Relaxed structures: Co3PdSi4

In Co3PdSi4 at 4 GPa, every Pd atom was replaced by Ni or Pt. Each began in the structure of Co3PdSi4, and the atoms and the lattice relaxed at 4 GPa within its symmetry.

Co3NiSi4 (R3), at 4 GPa, relaxed in PBEsol (VASP):
{"group": "R3", "cell": {"a": 6.182, "c": 7.607}, "sites": [["Co", "9b", 0.0289, 0.7616, 0.1167], ["Ni", "3a", 0, 0, 0.648], ["Si", "3a", 0, 0, 0.3417], ["Si", "9b", 0.1018, 0.3962, 0.5534]]}

Co3PtSi4 (R3), at 4 GPa, relaxed in PBEsol (VASP):
{"group": "R3", "cell": {"a": 6.314, "c": 7.843}, "sites": [["Co", "9b", 0.034, 0.7664, 0.1142], ["Pt", "3a", 0, 0, 0.6457], ["Si", "3a", 0, 0, 0.3293], ["Si", "9b", 0.0975, 0.4044, 0.5608]]}
